Relaxed structures: Pd6CuAs

Films of Pd6CuAs with (100) faces were cut to different thicknesses. Each has the bulk's composition, and bare surfaces. Indices refer to the conventional cell of the ordered crystal (I4/mmm). The in-plane lattice was held at the bulk's, and all atoms relaxed.

Pd6CuAs (I4/mmm), relaxed in PBEsol:
{"group": "I4/mmm", "cell": {"a": 4.041, "c": 13.871}, "sites": [["As", "2b", 0, 0, 0.5], ["Cu", "2a", 0, 0, 0], ["Pd", "4e", 0, 0, 0.2511], ["Pd", "8g", 0, 0.5, 0.1136]]}

Pd6CuAs (I4/mmm), relaxed in r2SCAN+rVV10:
{"group": "I4/mmm", "cell": {"a": 4.078, "c": 13.752}, "sites": [["As", "2b", 0, 0, 0.5], ["Cu", "2a", 0, 0, 0], ["Pd", "4e", 0, 0, 0.2512], ["Pd", "8g", 0, 0.5, 0.1131]]}

The (100) surface of Pd6CuAs (I4/mmm), 4.0 Å film, relaxed in r2SCAN:
16
Lattice="13.7893 0 0 0 4.1008 0 0 0 15.0199" pbc="T T F"
Cu 6.895 2.05 6.162
Pd 5.398 0 6.523
Pd 8.391 0 6.523
Pd 1.44 0 6.616
Pd 12.349 0 6.616
As 0 2.05 6.583
Pd 3.461 2.05 6.575
Pd 10.328 2.05 6.575
Pd 3.434 0 8.445
As 6.895 0 8.437
Pd 10.355 0 8.445
Pd 5.455 2.05 8.404
Pd 8.334 2.05 8.404
Pd 1.496 2.05 8.497
Pd 12.293 2.05 8.497
Cu 0 0 8.858

The (100) surface of Pd6CuAs (I4/mmm), 4.0 Å film, relaxed in PBEsol:
16
Lattice="13.8706 0 0 0 4.0409 0 0 0 15.0199" pbc="T T F"
Cu 6.935 2.02 6.174
Pd 5.414 0 6.532
Pd 8.457 0 6.532
Pd 1.447 0 6.632
Pd 12.423 0 6.632
As 0 2.02 6.59
Pd 3.48 2.02 6.591
Pd 10.391 2.02 6.591
Pd 3.456 0 8.429
As 6.935 0 8.429
Pd 10.415 0 8.429
Pd 5.488 2.02 8.388
Pd 8.383 2.02 8.388
Pd 1.522 2.02 8.488
Pd 12.349 2.02 8.488
Cu 0 0 8.846

The (100) surface of Pd6CuAs (I4/mmm), 6.1 Å film, relaxed in r2SCAN:
24
Lattice="13.7893 0 0 0 4.1008 0 0 0 17.0398" pbc="T T F"
Cu 6.895 2.05 6.265
Pd 1.489 0 6.46
Pd 12.3 0 6.46
As 0 2.05 6.463
Pd 5.382 0 6.593
Pd 8.407 0 6.593
Pd 3.466 2.05 6.595
Pd 10.323 2.05 6.595
Cu 0 0 8.52
Pd 3.395 0 8.52
As 6.895 0 8.52
Pd 10.395 0 8.52
Pd 1.504 2.05 8.52
Pd 5.422 2.05 8.52
Pd 8.368 2.05 8.52
Pd 12.285 2.05 8.52
Pd 5.382 0 10.447
Pd 8.407 0 10.447
Pd 3.466 2.05 10.445
Pd 10.323 2.05 10.445
Pd 1.489 0 10.579
Pd 12.3 0 10.579
As 0 2.05 10.577
Cu 6.895 2.05 10.774

The (100) surface of Pd6CuAs (I4/mmm), 6.1 Å film, relaxed in PBEsol:
24
Lattice="13.8706 0 0 0 4.0409 0 0 0 17.0398" pbc="T T F"
Cu 6.935 2.02 6.292
Pd 1.5 0 6.493
Pd 12.37 0 6.493
As 0 2.02 6.479
Pd 5.393 0 6.612
Pd 8.477 0 6.612
Pd 3.489 2.02 6.631
Pd 10.382 2.02 6.631
Cu 0 0 8.52
Pd 3.421 0 8.52
As 6.935 0 8.52
Pd 10.45 0 8.52
Pd 1.526 2.02 8.52
Pd 5.456 2.02 8.52
Pd 8.415 2.02 8.52
Pd 12.345 2.02 8.52
Pd 5.393 0 10.428
Pd 8.477 0 10.428
Pd 3.489 2.02 10.409
Pd 10.382 2.02 10.409
Pd 1.5 0 10.547
Pd 12.37 0 10.547
As 0 2.02 10.561
Cu 6.935 2.02 10.748

The (100) surface of Pd6CuAs (I4/mmm), 8.1 Å film, relaxed in r2SCAN:
32
Lattice="13.7893 0 0 0 4.1008 0 0 0 19.0597" pbc="T T F"
Cu 6.895 2.05 6.23
Pd 1.488 0 6.476
Pd 5.363 0 6.546
Pd 8.426 0 6.546
Pd 12.301 0 6.476
As 0 2.05 6.468
Pd 3.411 2.05 6.588
Pd 10.378 2.05 6.588
As 6.895 0 8.446
Cu 0 0 8.528
Pd 3.422 0 8.54
Pd 10.367 0 8.54
Pd 1.509 2.05 8.532
Pd 5.387 2.05 8.456
Pd 8.402 2.05 8.456
Pd 12.28 2.05 8.532
Pd 5.385 0 10.527
Pd 8.404 0 10.527
Pd 3.473 2.05 10.52
Cu 6.895 2.05 10.532
Pd 10.317 2.05 10.52
Pd 1.508 0 10.603
Pd 12.281 0 10.603
As 0 2.05 10.614
Pd 3.483 0 12.471
Pd 10.306 0 12.471
Pd 1.531 2.05 12.513
Pd 12.258 2.05 12.513
As 6.895 0 12.592
Pd 5.407 2.05 12.584
Pd 8.383 2.05 12.584
Cu 0 0 12.83

The (100) surface of Pd6CuAs (I4/mmm), 8.1 Å film, relaxed in PBEsol:
32
Lattice="13.8706 0 0 0 4.0409 0 0 0 19.0597" pbc="T T F"
Cu 6.935 2.02 6.285
Pd 1.494 0 6.526
Pd 12.377 0 6.526
As 0 2.02 6.498
Pd 5.365 0 6.584
Pd 8.506 0 6.584
Pd 3.427 2.02 6.631
Pd 10.443 2.02 6.631
As 6.935 0 8.45
Pd 1.527 2.02 8.55
Pd 5.406 2.02 8.471
Pd 8.465 2.02 8.471
Pd 12.343 2.02 8.55
Cu 0 0 8.555
Pd 3.442 0 8.552
Pd 10.429 0 8.552
Pd 5.408 0 10.51
Pd 8.462 0 10.51
Pd 3.494 2.02 10.508
Cu 6.935 2.02 10.505
Pd 10.377 2.02 10.508
Pd 1.529 0 10.589
Pd 12.341 0 10.589
As 0 2.02 10.61
Pd 3.508 0 12.428
Pd 10.363 0 12.428
Pd 1.571 2.02 12.476
Pd 5.441 2.02 12.534
Pd 8.429 2.02 12.534
Pd 12.3 2.02 12.476
As 6.935 0 12.562
Cu 0 0 12.775

The (100) surface of Pd6CuAs (I4/mmm), 10.1 Å film, relaxed in r2SCAN:
40
Lattice="13.7893 0 0 0 4.1008 0 0 0 21.0795" pbc="T T F"
Cu 6.895 2.05 6.227
Pd 1.496 0 6.444
Pd 12.294 0 6.444
As 0 2.05 6.444
Pd 5.384 0 6.55
Pd 8.406 0 6.55
Pd 3.445 2.05 6.562
Pd 10.345 2.05 6.562
Cu 0 0 8.488
Pd 3.434 0 8.508
As 6.895 0 8.457
Pd 10.355 0 8.508
Pd 1.532 2.05 8.489
Pd 5.381 2.05 8.481
Pd 8.408 2.05 8.481
Pd 12.258 2.05 8.489
Pd 1.538 0 10.54
Pd 5.353 0 10.54
Pd 8.437 0 10.54
Pd 12.251 0 10.54
As 0 2.05 10.54
Pd 3.438 2.05 10.54
Cu 6.895 2.05 10.54
Pd 10.351 2.05 10.54
Cu 0 0 12.592
Pd 3.434 0 12.571
As 6.895 0 12.623
Pd 10.355 0 12.571
Pd 1.532 2.05 12.591
Pd 5.381 2.05 12.599
Pd 8.408 2.05 12.599
Pd 12.258 2.05 12.591
Pd 5.384 0 14.53
Pd 8.406 0 14.53
Pd 3.445 2.05 14.518
Pd 10.345 2.05 14.518
Pd 1.496 0 14.636
Pd 12.294 0 14.636
As 0 2.05 14.636
Cu 6.895 2.05 14.853

The (100) surface of Pd6CuAs (I4/mmm), 10.1 Å film, relaxed in PBEsol:
40
Lattice="13.8706 0 0 0 4.0409 0 0 0 21.0795" pbc="T T F"
Cu 6.935 2.02 6.295
Pd 1.507 0 6.51
Pd 12.364 0 6.51
As 0 2.02 6.493
Pd 5.395 0 6.603
Pd 8.476 0 6.603
Pd 3.465 2.02 6.621
Pd 10.405 2.02 6.621
Cu 0 0 8.529
Pd 3.457 0 8.535
As 6.935 0 8.488
Pd 10.414 0 8.535
Pd 1.554 2.02 8.521
Pd 5.403 2.02 8.512
Pd 8.467 2.02 8.512
Pd 12.317 2.02 8.521
Pd 1.566 0 10.54
Pd 5.371 0 10.54
Pd 8.5 0 10.54
Pd 12.305 0 10.54
As 0 2.02 10.54
Pd 3.461 2.02 10.54
Cu 6.935 2.02 10.54
Pd 10.41 2.02 10.54
Pd 3.457 0 12.544
Pd 10.414 0 12.544
Cu 0 0 12.551
As 6.935 0 12.592
Pd 1.554 2.02 12.559
Pd 5.403 2.02 12.568
Pd 8.467 2.02 12.568
Pd 12.317 2.02 12.559
Pd 5.395 0 14.477
Pd 8.476 0 14.477
Pd 3.465 2.02 14.459
Pd 10.405 2.02 14.459
Pd 1.507 0 14.57
Pd 12.364 0 14.57
As 0 2.02 14.586
Cu 6.935 2.02 14.784

The (100) surface of Pd6CuAs (I4/mmm), 10.1 Å film, relaxed in r2SCAN+rVV10:
40
Lattice="13.7518 0 0 0 4.078 0 0 0 21.0795" pbc="T T F"
Cu 6.876 2.039 6.243
Pd 1.499 0 6.461
Pd 12.253 0 6.461
As 0 2.039 6.454
Pd 5.362 0 6.562
Pd 8.389 0 6.562
Pd 3.436 2.039 6.576
Pd 10.316 2.039 6.576
Cu 0 0 8.495
Pd 3.426 0 8.52
As 6.876 0 8.466
Pd 10.325 0 8.52
Pd 1.532 2.039 8.5
Pd 5.363 2.039 8.491
Pd 8.389 2.039 8.491
Pd 12.22 2.039 8.5
Pd 1.536 0 10.54
Pd 5.335 0 10.54
Pd 8.416 0 10.54
Pd 12.216 0 10.54
As 0 2.039 10.54
Pd 3.429 2.039 10.54
Cu 6.876 2.039 10.54
Pd 10.323 2.039 10.54
Cu 0 0 12.584
Pd 3.426 0 12.56
As 6.876 0 12.613
Pd 10.325 0 12.56
Pd 1.532 2.039 12.579
Pd 5.363 2.039 12.588
Pd 8.389 2.039 12.588
Pd 12.22 2.039 12.579
Pd 5.362 0 14.517
Pd 8.389 0 14.517
Pd 3.436 2.039 14.504
Pd 10.316 2.039 14.504
Pd 1.499 0 14.619
Pd 12.253 0 14.619
As 0 2.039 14.626
Cu 6.876 2.039 14.837
